Relaxed structures: Hf5S6Se4

Biaxial strain was applied to Hf5S6Se4 in the (001) plane. Positive strain is tensile. Indices refer to the conventional cell of the ordered crystal (Cm). On the hexagonal axes of the simpler crystal in which S and Se aren't told apart, (001) is of the type {0001}. The atoms and the rest of the lattice relaxed, so that the only stress is the imposed one.

Hf5S6Se4 (Cm), relaxed in PBE+D3(BJ) (VASP):
{"group": "Cm", "cell": {"a": 31.521, "b": 3.65, "c": 5.927, "beta": 90.14}, "sites": [["Hf", "2a", 0.0009, 0, 0.9989], ["Hf", "2a", 0.101, 0.5, 0.9974], ["Hf", "2a", 0.1996, 0, 0.9966], ["Hf", "2a", 0.2978, 0.5, 0.0006], ["Hf", "2a", 0.4007, 0, 0.0063], ["S", "2a", 0.0349, 0.5, 0.2382], ["S", "2a", 0.1333, 0, 0.2391], ["S", "2a", 0.1672, 0.5, 0.7522], ["S", "2a", 0.2318, 0.5, 0.243], ["S", "2a", 0.2659, 0, 0.7564], ["S", "2a", 0.4666, 0, 0.7624], ["Se", "2a", 0.067, 0, 0.7218], ["Se", "2a", 0.3323, 0, 0.2719], ["Se", "2a", 0.3663, 0.5, 0.7375], ["Se", "2a", 0.4348, 0.5, 0.2776]]}

Hf5S6Se4 (Cm), -1% biaxial strain in the (001) plane, relaxed in PBE+D3(BJ) (VASP):
{"group": "Cm", "cell": {"a": 31.206, "b": 3.613, "c": 5.95, "beta": 90.14}, "sites": [["Hf", "2a", 0.0009, 0, 0.9989], ["Hf", "2a", 0.101, 0.5, 0.9969], ["Hf", "2a", 0.1996, 0, 0.9966], ["Hf", "2a", 0.2979, 0.5, 0.0005], ["Hf", "2a", 0.4007, 0, 0.007], ["S", "2a", 0.0349, 0.5, 0.24], ["S", "2a", 0.1332, 0, 0.2406], ["S", "2a", 0.1672, 0.5, 0.7503], ["S", "2a", 0.2318, 0.5, 0.2446], ["S", "2a", 0.266, 0, 0.7546], ["S", "2a", 0.4665, 0, 0.7607], ["Se", "2a", 0.0669, 0, 0.7201], ["Se", "2a", 0.3322, 0, 0.2739], ["Se", "2a", 0.3664, 0.5, 0.736], ["Se", "2a", 0.4349, 0.5, 0.2795]]}

Hf5S6Se4 (Cm), -2% biaxial strain in the (001) plane, relaxed in PBE+D3(BJ) (VASP):
{"group": "Cm", "cell": {"a": 30.89, "b": 3.577, "c": 5.971, "beta": 90.13}, "sites": [["Hf", "2a", 0.0009, 0, 0.9989], ["Hf", "2a", 0.101, 0.5, 0.9964], ["Hf", "2a", 0.1996, 0, 0.9965], ["Hf", "2a", 0.298, 0.5, 0.0004], ["Hf", "2a", 0.4006, 0, 0.0076], ["S", "2a", 0.0349, 0.5, 0.2418], ["S", "2a", 0.1332, 0, 0.2421], ["S", "2a", 0.1672, 0.5, 0.7482], ["S", "2a", 0.2318, 0.5, 0.2461], ["S", "2a", 0.2661, 0, 0.7528], ["S", "2a", 0.4664, 0, 0.759], ["Se", "2a", 0.0668, 0, 0.7183], ["Se", "2a", 0.3322, 0, 0.2759], ["Se", "2a", 0.3665, 0.5, 0.7345], ["Se", "2a", 0.435, 0.5, 0.2813]]}

Hf5S6Se4 (Cm), -3% biaxial strain in the (001) plane, relaxed in PBE+D3(BJ) (VASP):
{"group": "Cm", "cell": {"a": 30.575, "b": 3.54, "c": 5.991, "beta": 90.12}, "sites": [["Hf", "2a", 0.0008, 0, 0.9989], ["Hf", "2a", 0.1009, 0.5, 0.9958], ["Hf", "2a", 0.1996, 0, 0.9964], ["Hf", "2a", 0.2981, 0.5, 0.0004], ["Hf", "2a", 0.4006, 0, 0.0083], ["S", "2a", 0.0349, 0.5, 0.2437], ["S", "2a", 0.1331, 0, 0.2436], ["S", "2a", 0.1673, 0.5, 0.7462], ["S", "2a", 0.2318, 0.5, 0.2477], ["S", "2a", 0.2661, 0, 0.751], ["S", "2a", 0.4663, 0, 0.7574], ["Se", "2a", 0.0667, 0, 0.7164], ["Se", "2a", 0.3321, 0, 0.278], ["Se", "2a", 0.3665, 0.5, 0.733], ["Se", "2a", 0.435, 0.5, 0.2833]]}

Hf5S6Se4 (Cm), -3% biaxial strain in the (001) plane, other dimensions held, relaxed in PBE+D3(BJ) (VASP):
{"group": "Cm", "cell": {"a": 30.575, "b": 3.54, "c": 5.927, "beta": 90.13}, "sites": [["Hf", "2a", 0.0008, 0, 0.9991], ["Hf", "2a", 0.1009, 0.5, 0.9971], ["Hf", "2a", 0.1996, 0, 0.9966], ["Hf", "2a", 0.298, 0.5, 0.9995], ["Hf", "2a", 0.4006, 0, 0.0076], ["S", "2a", 0.0349, 0.5, 0.2466], ["S", "2a", 0.1332, 0, 0.247], ["S", "2a", 0.1672, 0.5, 0.7442], ["S", "2a", 0.2318, 0.5, 0.2501], ["S", "2a", 0.266, 0, 0.7479], ["S", "2a", 0.4665, 0, 0.7549], ["Se", "2a", 0.0668, 0, 0.7149], ["Se", "2a", 0.3321, 0, 0.2792], ["Se", "2a", 0.3665, 0.5, 0.7302], ["Se", "2a", 0.435, 0.5, 0.2853]]}
